Tetragonal ScZrSe from first principles

The starting structure is a calculated one from the Alexandria database (agm005692377).

Method
We optimised the atoms and lattice with plane-wave r2SCAN in VASP, keeping the symmetry. For comparison we relaxed it with PBEsol (VASP) and the machine-learned potential PET-OMat-S.

Computing times, on virtual CPUs of a shared Intel Xeon server
Method | k-points | One run
r2SCAN (VASP) | 10×10×4 | not given
r2SCAN (GPAW) | 10×10×4 | 4.3 min on 8 CPUs
PBEsol (VASP) | 10×10×4 | not given
TM (VASP) | 10×10×4 | not given
PET-OMat-S | n/a | under 1 s on 1 CPU
One run is the wall time to compute the 6-atom cell from scratch, at fixed geometry with those k-points, plus any analysis of its bands, orbitals and charges, which differs between methods.

The density of states is a broadened average over interpolated bands, and can be 20% or more from the value at the Fermi level itself.

Structure
{"space_group": "P4/nmm (No. 129, origin choice 1)", "abc_angstrom": [3.821, 3.821, 8.966], "angles": [90, 90, 90], "sites": [["Sc", "2c", 0.5, 0, 0.1979], ["Se", "2c", 0, 0.5, 0.1286], ["Zr", "2c", 0, 0.5, 0.4361]]}

Properties
Property | Method and value
Formation energy (eV/atom) | r2SCAN gives −1.166, PBEsol gives −1.057, PET-OMat-S gives −1.009
Volume per atom (Å³) | r2SCAN gives 21.81, PBEsol gives 20.94, PET-OMat-S gives 21.94
Bulk modulus (GPa) | PBEsol gives 89, PET-OMat-S gives 76
Density of states at E_F (states/eV per atom) | r2SCAN gives 0.92, PBEsol gives 0.85
Shear modulus (GPa) | PBEsol gives 45, PET-OMat-S gives 35
Debye temperature from elasticity (K) | PBEsol gives 339, PET-OMat-S gives 303
Highest phonon at Γ (cm⁻¹) | PBEsol gives 236, PET-OMat-S gives 220

It has no band gap in r2SCAN, and the states at the Fermi level are mainly Zr d and Sc d.

Stability
At 0 K, PBEsol finds no imaginary vibration at the zone centre, though PET-OMat-S finds it unstable, with imaginary vibration in a supercell of 24 atoms (down to 38i cm⁻¹).